Relaxed structures: NaSbSe2

In NaSbSe2, one Se atom in 32 was replaced by P or Br. All runs used one cell of 64 atoms, in which the atoms and the lattice relaxed.

P substituting for Se in NaSbSe2 (R-3m), 1 in 32, relaxed in r2SCAN (doubtful: the cells may differ in a second way, such as a distortion that only some of them made, so their differences needn't come from the stated change):
{"group": "R3m", "cell": {"a": 16.466, "c": 21.138}, "sites": [["Na", "3a", 0, 0, 0.9997], ["Na", "9b", 0.0844, 0.1688, 0.6674], ["Na", "9b", 0.1609, 0.0805, 0.3337], ["Na", "9b", 0.1675, 0.3351, 0.3332], ["Na", "18c", 0.0028, 0.2517, 0.9995], ["P", "3a", 0, 0, 0.2382], ["Sb", "3a", 0, 0, 0.5097], ["Sb", "9b", 0.0789, 0.1579, 0.1723], ["Sb", "9b", 0.1658, 0.0829, 0.8359], ["Sb", "9b", 0.1704, 0.3408, 0.8313], ["Sb", "18c", 0.0832, 0.4164, 0.1631], ["Se", "3a", 0, 0, 0.7547], ["Se", "9b", 0.0819, 0.1638, 0.9109], ["Se", "9b", 0.0869, 0.1738, 0.4233], ["Se", "9b", 0.1621, 0.0811, 0.5795], ["Se", "9b", 0.1691, 0.3382, 0.5787], ["Se", "9b", 0.1693, 0.0847, 0.0872], ["Se", "9b", 0.173, 0.3459, 0.0867], ["Se", "18c", 0.0011, 0.2542, 0.7552], ["Se", "18c", 0.0896, 0.4229, 0.9117]]}

P substituting for Se in NaSbSe2 (R-3m), 1 in 32, relaxed in PBEsol:
{"group": "R3m", "cell": {"a": 16.298, "c": 21.058}, "sites": [["Na", "3a", 0, 0, 0.999], ["Na", "9b", 0.0007, 0.5003, 0.0003], ["Na", "9b", 0.0839, 0.1677, 0.667], ["Na", "9b", 0.1624, 0.0812, 0.3333], ["Na", "18c", 0.0019, 0.2513, 0.9998], ["P", "3a", 0, 0, 0.2383], ["Sb", "3a", 0, 0, 0.5019], ["Sb", "9b", 0.0786, 0.1572, 0.1696], ["Sb", "9b", 0.1676, 0.3353, 0.833], ["Sb", "9b", 0.1678, 0.0839, 0.8336], ["Sb", "18c", 0.0844, 0.4154, 0.166], ["Se", "3a", 0, 0, 0.7552], ["Se", "9b", 0.0836, 0.1671, 0.9105], ["Se", "9b", 0.0837, 0.1674, 0.4239], ["Se", "9b", 0.1668, 0.0834, 0.5786], ["Se", "9b", 0.1669, 0.0835, 0.0876], ["Se", "9b", 0.1674, 0.3348, 0.5783], ["Se", "9b", 0.1704, 0.3407, 0.0877], ["Se", "18c", 0, 0.2511, 0.7555], ["Se", "18c", 0.0867, 0.4197, 0.9111]]}

Br substituting for Se in NaSbSe2 (R-3m), 1 in 32, relaxed in r2SCAN:
{"group": "R3m", "cell": {"a": 16.614, "c": 20.982}, "sites": [["Br", "3a", 0, 0, 0.2626], ["Na", "3a", 0, 0, 0.0005], ["Na", "9b", 0.0001, 0.5001, 0.9995], ["Na", "9b", 0.0825, 0.165, 0.6664], ["Na", "9b", 0.1704, 0.0852, 0.3338], ["Na", "18c", 0.0847, 0.4157, 0.6664], ["Sb", "3a", 0, 0, 0.4972], ["Sb", "9b", 0.0026, 0.5013, 0.5003], ["Sb", "9b", 0.0875, 0.175, 0.1623], ["Sb", "9b", 0.1654, 0.0827, 0.8322], ["Sb", "18c", 0.0028, 0.2512, 0.5016], ["Se", "3a", 0, 0, 0.7567], ["Se", "9b", 0.0041, 0.502, 0.2435], ["Se", "9b", 0.0093, 0.5046, 0.7552], ["Se", "9b", 0.0831, 0.1662, 0.4217], ["Se", "9b", 0.0834, 0.1668, 0.9113], ["Se", "9b", 0.1666, 0.0833, 0.0889], ["Se", "9b", 0.1677, 0.0838, 0.5769], ["Se", "18c", 0, 0.2529, 0.2441], ["Se", "18c", 0.0853, 0.4184, 0.4223]]}

Br substituting for Se in NaSbSe2 (R-3m), 1 in 32, relaxed in PBEsol:
{"group": "R3m", "cell": {"a": 16.461, "c": 20.911}, "sites": [["Br", "3a", 0, 0, 0.2593], ["Na", "3a", 0, 0, 0.0006], ["Na", "9b", 0.0827, 0.1653, 0.6664], ["Na", "9b", 0.1671, 0.3342, 0.3328], ["Na", "9b", 0.1706, 0.0853, 0.3338], ["Na", "18c", 0.0847, 0.416, 0.6665], ["Sb", "3a", 0, 0, 0.4983], ["Sb", "9b", 0.0011, 0.5005, 0.4998], ["Sb", "9b", 0.0871, 0.1742, 0.1641], ["Sb", "9b", 0.1654, 0.0827, 0.8333], ["Sb", "18c", 0.0026, 0.2511, 0.5005], ["Se", "3a", 0, 0, 0.7567], ["Se", "9b", 0.0023, 0.5011, 0.2434], ["Se", "9b", 0.0067, 0.5033, 0.7561], ["Se", "9b", 0.0831, 0.1663, 0.9111], ["Se", "9b", 0.0836, 0.1671, 0.4213], ["Se", "9b", 0.1661, 0.0831, 0.5764], ["Se", "9b", 0.1668, 0.0834, 0.0896], ["Se", "18c", 0.0002, 0.249, 0.756], ["Se", "18c", 0.0005, 0.2522, 0.2439]]}
